Relaxed structures: PtTe2

In PtTe2, every Pt atom was replaced by Ge, Sn or W. Each began in the structure of PtTe2, and the atoms and the lattice relaxed within its symmetry.

PtTe2 (P63mc), relaxed in r2SCAN+rVV10 (VASP):
{"group": "P6_3mc", "cell": {"a": 4.0, "c": 11.49}, "sites": [["Pt", "2b", "1/3", "2/3", 0], ["Te", "2a", 0, 0, 0.1213], ["Te", "2b", "1/3", "2/3", 0.3796]]}

GeTe2 (P63mc), unstable to distortion according to a learned potential, relaxed in r2SCAN+rVV10 (VASP):
{"group": "P6_3mc", "cell": {"a": 4.051, "c": 11.518}, "sites": [["Ge", "2b", "1/3", "2/3", 0.9974], ["Te", "2a", 0, 0, 0.146], ["Te", "2b", "1/3", "2/3", 0.3574]]}

GeTe2 (P63mc), unstable to distortion according to a learned potential, relaxed in rev-vdW-DF2 (VASP):
{"group": "P6_3mc", "cell": {"a": 4.085, "c": 11.521}, "sites": [["Ge", "2b", "1/3", "2/3", 0.9971], ["Te", "2a", 0, 0, 0.1488], ["Te", "2b", "1/3", "2/3", 0.355]]}

SnTe2 (P63mc), relaxed in r2SCAN+rVV10 (VASP):
{"group": "P6_3mc", "cell": {"a": 4.162, "c": 12.706}, "sites": [["Sn", "2b", "1/3", "2/3", 0.9997], ["Te", "2a", 0, 0, 0.1385], ["Te", "2b", "1/3", "2/3", 0.3627]]}

WTe2 (P63mc), unstable to distortion according to a learned potential, relaxed in r2SCAN+rVV10 (VASP):
{"group": "P6_3mc", "cell": {"a": 3.527, "c": 14.241}, "sites": [["Te", "2a", 0, 0, 0.1286], ["Te", "2b", "1/3", "2/3", 0.372], ["W", "2b", "1/3", "2/3", 0.0003]]}

WTe2 (P63mc), unstable to distortion according to a learned potential, relaxed in rev-vdW-DF2 (VASP):
{"group": "P6_3mc", "cell": {"a": 3.505, "c": 14.162}, "sites": [["Te", "2a", 0, 0, 0.1317], ["Te", "2b", "1/3", "2/3", 0.369], ["W", "2b", "1/3", "2/3", 0.0003]]}

WTe2 (P63mc), held on the lattice of PtTe2, relaxed in r2SCAN+rVV10 (VASP):
{"group": "P6_3mc", "cell": {"a": 4.0, "c": 11.488}, "sites": [["Te", "2a", 0, 0, 0.134], ["Te", "2b", "1/3", "2/3", 0.3671], ["W", "2b", "1/3", "2/3", 0.9997]]}

WTe2 (P63mc), held on the lattice of PtTe2, relaxed in rev-vdW-DF2 (VASP):
{"group": "P6_3mc", "cell": {"a": 4.025, "c": 11.217}, "sites": [["Te", "2a", 0, 0, 0.1358], ["Te", "2b", "1/3", "2/3", 0.3655], ["W", "2b", "1/3", "2/3", 0.9996]]}
